Orthorhombic PbSbNO2 from first principles

This crystal was built from SrNbNO2 (Ima2) by replacing Nb by Sb, then replacing Sr by Pb.

Method
Structure relaxed by r2SCAN in our DFT code. Relaxed separately: the hybrid HSE06 (our DFT code) and PBEsol (our DFT code).

Computing times, on virtual CPUs of a shared Intel Xeon server
Method | k-points | One run
r2SCAN (our DFT code) | 6×6×6 | 2.9 min on 1 CPU
r2SCAN (VASP) | 6×6×6 | not given
PBEsol (our DFT code) | 6×6×6 | 77 s on 1 CPU
mBEEF (VASP) | 6×6×6 | not given
mBJ (VASP) | 6×6×6 | not given
revPBE0 (VASP) | 3×3×3 | not given
HSE06 (our DFT code) | 3×3×3 | 96 s on 1 CPU
One run is the wall time to compute the 10-atom cell from scratch, at fixed geometry with those k-points, plus any analysis of its bands, orbitals and charges, which differs between methods. Semilocal runs correct the energies, forces and stresses of revPBE0 (VASP) and HSE06 (our DFT code) for a coarse k-mesh, and a single run's time leaves them out.

Spin-orbit coupling is left out of the properties listed below, though the crystal holds Pb and Sb. The HSE06 k-mesh is coarse, which can put its gap about 0.05 eV off.

Structure
The crystal is orthorhombic (Ima2). Its primitive cell in extended XYZ format, in Å:
10
Lattice="-4.1119 2.865 2.8455 4.1119 -2.865 2.8455 4.1119 2.865 -2.8455" pbc="T T T"
N -2.056 3.982 1.538
N 2.056 1.748 1.538
O 0 0 2.751
O 4.112 0 2.751
O 6.168 1.281 1.149
O -2.056 1.584 3.995
Pb 0 0 5.416
Pb 0 2.865 2.57
Sb 2.056 0.089 2.65
Sb 2.056 2.776 -0.195

Properties
Property | r2SCAN | HSE06 | PBEsol
Band gap (eV) | 0.37 | 0.71 | 0.25
Formation energy (eV/atom) | −0.631 | −0.432 | −0.577
Volume per atom (Å³) | 13.41 | 13.31 | 13.42
Harmonic-mean electron mass (m_e) | 1.070 | n/a | n/a
Harmonic-mean hole mass (m_e) | 0.68 | 0.74 | n/a
Highest TO phonon at Γ (cm⁻¹) | 833 | n/a | 801

In r2SCAN the gap is indirect; the valence edge is mainly N p. In VASP, r2SCAN gives a formation energy of −0.694 eV/atom. revPBE0 typically makes a semiconductor's gap 0.6 eV too wide. The hybrid revPBE0 in the program VASP disagrees on the band gap, giving 1.21 eV.

Stability
At 0 K, r2SCAN finds it unstable, with imaginary vibration at the zone centre (down to 76i cm⁻¹).